Relaxed structures: Ca3RhZn3

One point defect at a time was put into Ca3RhZn3: Ca vacancy (7-fold site); Zn vacancy (7-fold site). The perfect cell has 28 atoms. Its lattice was held, and the atoms relaxed.

Ca3RhZn3 (P-1), relaxed in PBEsol:
{"group": "P-1", "cell": {"a": 4.12, "b": 5.735, "c": 14.608, "alpha": 90.86, "beta": 98.11, "gamma": 111.05}, "sites": [["Ca", "2i", 0.0081, 0.2582, 0.7566], ["Ca", "2i", 0.1899, 0.3033, 0.0781], ["Ca", "2i", 0.3653, 0.3438, 0.3882], ["Rh", "2i", 0.3446, 0.0668, 0.6209], ["Zn", "2i", 0.1364, 0.8101, 0.464], ["Zn", "2i", 0.3113, 0.8525, 0.7678], ["Zn", "2i", 0.4818, 0.8846, 0.0774]]}

A neutral Ca vacancy (7-fold site) in Ca3RhZn3 (P-1), 28-atom cell, relaxed in PBEsol:
27
Lattice="-5.3517 2.0601 0.0022 5.3517 6.1804 -0.0022 -1.0333 -2.0601 -14.4254" pbc="T T T"
Ca -3.174 2.828 -14.081
Zn -0.214 3.58 -13.412
Zn -0.814 0.907 -13.302
Ca 2.867 4.314 -13.262
Zn -1.592 4.04 -11.277
Zn -1.634 0.169 -11.052
Ca -4.82 0.082 -10.98
Ca 0.654 2.099 -10.783
Rh -0.378 4.154 -9.049
Rh -0.32 0.028 -8.926
Ca 2.848 4.177 -8.859
Ca -2.526 2.09 -8.757
Zn 0.342 2.12 -7.67
Zn 0.372 6.171 -7.712
Zn -1.426 4.132 -6.676
Zn -1.474 0.027 -6.609
Ca 1.455 4.127 -5.554
Ca -3.943 2.054 -5.483
Rh -0.756 6.187 -5.374
Rh -0.744 2.081 -5.34
Ca -1.695 4.116 -3.487
Ca 3.728 6.15 -3.356
Zn 0.573 6.051 -3.27
Zn 0.563 2.136 -3.181
Zn 0.779 4.486 -1.28
Zn -0.741 2.265 -1.064
Ca -3.938 1.832 -1.04

A neutral Ca vacancy (7-fold site) in Ca3RhZn3 (P-1), 28-atom cell, relaxed in r2SCAN:
27
Lattice="-5.4065 2.0881 0.0048 5.4065 6.2644 -0.0048 -1.037 -2.0881 -14.5227" pbc="T T T"
Ca -3.403 3 -14.296
Zn -0.294 3.741 -13.453
Ca 2.94 4.412 -13.361
Zn -1.052 1.112 -13.318
Zn -1.616 4.141 -11.311
Zn -1.582 0.104 -11.083
Ca -4.818 0.034 -11.035
Ca 0.648 2.141 -10.855
Rh -0.362 4.185 -9.087
Rh -0.28 -0.011 -8.957
Ca 2.912 4.199 -8.908
Ca -2.534 2.096 -8.829
Zn 0.399 6.215 -7.778
Zn 0.342 2.117 -7.736
Zn -1.384 4.139 -6.709
Zn -1.452 -0.001 -6.648
Ca 1.501 4.133 -5.592
Ca -3.954 2.041 -5.538
Rh -0.752 6.239 -5.452
Rh -0.711 2.06 -5.393
Ca -1.655 4.103 -3.539
Ca 3.778 6.195 -3.393
Zn 0.572 6.134 -3.345
Zn 0.592 2.056 -3.215
Zn 0.641 4.768 -1.224
Ca -3.938 1.808 -1.08
Zn -0.615 2.367 -1.054

A neutral Zn vacancy (7-fold site) in Ca3RhZn3 (P-1), 28-atom cell, relaxed in PBEsol:
27
Lattice="-5.3517 2.0601 0.0022 5.3517 6.1804 -0.0022 -1.0333 -2.0601 -14.4254" pbc="T T T"
Zn -0.324 0.03 -13.335
Ca -2.577 2.062 -13.327
Zn -0.262 4.08 -13.254
Ca 2.826 4.114 -13.313
Zn -1.594 0.007 -11.088
Zn -1.619 4.109 -11.097
Ca -4.762 0.01 -10.91
Ca 0.589 2.046 -10.917
Rh -0.304 -0.002 -8.955
Rh -0.306 4.122 -8.989
Ca -2.485 2.061 -8.823
Ca 2.854 4.121 -8.842
Zn 0.431 2.071 -7.736
Zn 0.405 6.17 -7.71
Zn -1.496 -0.005 -6.683
Zn -1.458 4.128 -6.695
Ca -3.914 2.069 -5.596
Ca 1.455 4.114 -5.577
Rh -0.742 2.057 -5.458
Rh -0.768 6.186 -5.416
Ca -1.601 0.029 -3.505
Ca -1.623 4.098 -3.51
Zn 0.633 6.183 -3.377
Zn 0.582 2.067 -3.332
Ca -3.842 1.992 -1.12
Zn -0.695 2.061 -1.125
Ca 1.481 4.187 -1.145

A neutral Zn vacancy (7-fold site) in Ca3RhZn3 (P-1), 28-atom cell, relaxed in r2SCAN:
27
Lattice="-5.4065 2.0881 0.0048 5.4065 6.2644 -0.0048 -1.037 -2.0881 -14.5227" pbc="T T T"
Zn -0.333 0.031 -13.423
Ca -2.595 2.093 -13.408
Ca 2.875 4.166 -13.401
Zn -0.251 4.136 -13.321
Zn -1.605 4.164 -11.161
Zn -1.574 0.005 -11.148
Ca -4.799 0.009 -10.979
Ca 0.604 2.073 -10.989
Rh -0.308 -0.004 -8.993
Rh -0.311 4.179 -9.033
Ca -2.508 2.088 -8.883
Ca 2.886 4.175 -8.904
Zn 0.408 2.1 -7.803
Zn 0.389 6.252 -7.774
Zn -1.487 -0.003 -6.715
Zn -1.444 4.181 -6.729
Ca -3.952 2.102 -5.636
Ca 1.473 4.167 -5.615
Rh -0.745 2.084 -5.517
Rh -0.774 6.269 -5.475
Ca -1.615 0.026 -3.529
Ca -1.646 4.158 -3.535
Zn 0.557 2.096 -3.365
Zn 0.631 6.27 -3.435
Ca 1.471 4.259 -1.152
Ca -3.877 2.013 -1.128
Zn -0.683 2.088 -1.133
